Relaxed structures: Ta2VW3

In Ta2VW3, every Ta atom was replaced by Ti, Zr, Nb or Hf. Each began in the structure of Ta2VW3, and the atoms and the lattice relaxed within its symmetry.

Ta2VW3 (P4/mmm), relaxed in r2SCAN:
{"group": "P4/mmm", "cell": {"a": 3.18, "c": 9.521}, "sites": [["Ta", "2g", 0, 0, 0.3295], ["V", "1a", 0, 0, 0], ["W", "1d", 0.5, 0.5, 0.5], ["W", "2h", 0.5, 0.5, 0.1566]]}

Ta2VW3 (P4/mmm), relaxed in PBEsol:
{"group": "P4/mmm", "cell": {"a": 3.162, "c": 9.465}, "sites": [["Ta", "2g", 0, 0, 0.3294], ["V", "1a", 0, 0, 0], ["W", "1d", 0.5, 0.5, 0.5], ["W", "2h", 0.5, 0.5, 0.1567]]}

Ta2VW3 (P4/mmm), relaxed in r2SCAN+SOC:
{"group": "P4/mmm", "cell": {"a": 3.178, "c": 9.527}, "sites": [["Ta", "2g", 0, 0, 0.3295], ["V", "1a", 0, 0, 0], ["W", "1d", 0.5, 0.5, 0.5], ["W", "2h", 0.5, 0.5, 0.1564]]}

Ta2VW3 (P4/mmm), relaxed in HSE06:
{"group": "P4/mmm", "cell": {"a": 3.169, "c": 9.541}, "sites": [["Ta", "2g", 0, 0, 0.3296], ["V", "1a", 0, 0, 0], ["W", "1d", 0.5, 0.5, 0.5], ["W", "2h", 0.5, 0.5, 0.1555]]}

Ti2VW3 (P4/mmm), relaxed in r2SCAN:
{"group": "P4/mmm", "cell": {"a": 3.12, "c": 9.489}, "sites": [["Ti", "2g", 0, 0, 0.3313], ["V", "1a", 0, 0, 0], ["W", "1d", 0.5, 0.5, 0.5], ["W", "2h", 0.5, 0.5, 0.1564]]}

Ti2VW3 (P4/mmm), relaxed in PBEsol:
{"group": "P4/mmm", "cell": {"a": 3.096, "c": 9.43}, "sites": [["Ti", "2g", 0, 0, 0.3312], ["V", "1a", 0, 0, 0], ["W", "1d", 0.5, 0.5, 0.5], ["W", "2h", 0.5, 0.5, 0.1574]]}

Ti2VW3 (P4/mmm), relaxed in r2SCAN+SOC:
{"group": "P4/mmm", "cell": {"a": 3.119, "c": 9.484}, "sites": [["Ti", "2g", 0, 0, 0.3314], ["V", "1a", 0, 0, 0], ["W", "1d", 0.5, 0.5, 0.5], ["W", "2h", 0.5, 0.5, 0.1565]]}

Ti2VW3 (P4/mmm), relaxed in HSE06:
{"group": "P4/mmm", "cell": {"a": 3.095, "c": 9.612}, "sites": [["Ti", "2g", 0, 0, 0.3312], ["V", "1a", 0, 0, 0], ["W", "1d", 0.5, 0.5, 0.5], ["W", "2h", 0.5, 0.5, 0.154]]}

Zr2VW3 (P4/mmm), relaxed in PBEsol:
{"group": "P4/mmm", "cell": {"a": 3.188, "c": 9.952}, "sites": [["V", "1a", 0, 0, 0], ["W", "1d", 0.5, 0.5, 0.5], ["W", "2h", 0.5, 0.5, 0.145], ["Zr", "2g", 0, 0, 0.3269]]}

Zr2VW3 (P4/mmm), relaxed in r2SCAN+SOC:
{"group": "P4/mmm", "cell": {"a": 3.217, "c": 10.047}, "sites": [["V", "1a", 0, 0, 0], ["W", "1d", 0.5, 0.5, 0.5], ["W", "2h", 0.5, 0.5, 0.1428], ["Zr", "2g", 0, 0, 0.3266]]}

Zr2VW3 (P4/mmm), relaxed in HSE06:
{"group": "P4/mmm", "cell": {"a": 3.207, "c": 10.059}, "sites": [["V", "1a", 0, 0, 0], ["W", "1d", 0.5, 0.5, 0.5], ["W", "2h", 0.5, 0.5, 0.1409], ["Zr", "2g", 0, 0, 0.3271]]}

Nb2VW3 (P4/mmm), relaxed in PBEsol:
{"group": "P4/mmm", "cell": {"a": 3.157, "c": 9.461}, "sites": [["Nb", "2g", 0, 0, 0.3293], ["V", "1a", 0, 0, 0], ["W", "1d", 0.5, 0.5, 0.5], ["W", "2h", 0.5, 0.5, 0.1574]]}

Nb2VW3 (P4/mmm), relaxed in r2SCAN+SOC:
{"group": "P4/mmm", "cell": {"a": 3.179, "c": 9.516}, "sites": [["Nb", "2g", 0, 0, 0.3293], ["V", "1a", 0, 0, 0], ["W", "1d", 0.5, 0.5, 0.5], ["W", "2h", 0.5, 0.5, 0.157]]}

Nb2VW3 (P4/mmm), relaxed in HSE06:
{"group": "P4/mmm", "cell": {"a": 3.167, "c": 9.506}, "sites": [["Nb", "2g", 0, 0, 0.3298], ["V", "1a", 0, 0, 0], ["W", "1d", 0.5, 0.5, 0.5], ["W", "2h", 0.5, 0.5, 0.1564]]}

Hf2VW3 (P4/mmm), relaxed in PBEsol:
{"group": "P4/mmm", "cell": {"a": 3.181, "c": 9.886}, "sites": [["Hf", "2g", 0, 0, 0.3271], ["V", "1a", 0, 0, 0], ["W", "1d", 0.5, 0.5, 0.5], ["W", "2h", 0.5, 0.5, 0.1461]]}

Hf2VW3 (P4/mmm), relaxed in r2SCAN+SOC:
{"group": "P4/mmm", "cell": {"a": 3.209, "c": 9.945}, "sites": [["Hf", "2g", 0, 0, 0.3268], ["V", "1a", 0, 0, 0], ["W", "1d", 0.5, 0.5, 0.5], ["W", "2h", 0.5, 0.5, 0.1441]]}

Hf2VW3 (P4/mmm), relaxed in HSE06:
{"group": "P4/mmm", "cell": {"a": 3.198, "c": 10.037}, "sites": [["Hf", "2g", 0, 0, 0.3268], ["V", "1a", 0, 0, 0], ["W", "1d", 0.5, 0.5, 0.5], ["W", "2h", 0.5, 0.5, 0.1414]]}

Hf2VW3 (P4/mmm), held on the lattice of Ta2VW3, relaxed in r2SCAN:
{"group": "P4/mmm", "cell": {"a": 3.18, "c": 9.521}, "sites": [["Hf", "2g", 0, 0, 0.3276], ["V", "1a", 0, 0, 0], ["W", "1d", 0.5, 0.5, 0.5], ["W", "2h", 0.5, 0.5, 0.1478]]}

Hf2VW3 (P4/mmm), held on the lattice of Ta2VW3, relaxed in PBEsol:
{"group": "P4/mmm", "cell": {"a": 3.162, "c": 9.465}, "sites": [["Hf", "2g", 0, 0, 0.3276], ["V", "1a", 0, 0, 0], ["W", "1d", 0.5, 0.5, 0.5], ["W", "2h", 0.5, 0.5, 0.149]]}

Hf2VW3 (P4/mmm), held on the lattice of Ta2VW3, relaxed in r2SCAN+SOC:
{"group": "P4/mmm", "cell": {"a": 3.178, "c": 9.526}, "sites": [["Hf", "2g", 0, 0, 0.3275], ["V", "1a", 0, 0, 0], ["W", "1d", 0.5, 0.5, 0.5], ["W", "2h", 0.5, 0.5, 0.1475]]}

Hf2VW3 (P4/mmm), held on the lattice of Ta2VW3, relaxed in HSE06:
{"group": "P4/mmm", "cell": {"a": 3.169, "c": 9.541}, "sites": [["Hf", "2g", 0, 0, 0.3278], ["V", "1a", 0, 0, 0], ["W", "1d", 0.5, 0.5, 0.5], ["W", "2h", 0.5, 0.5, 0.1454]]}
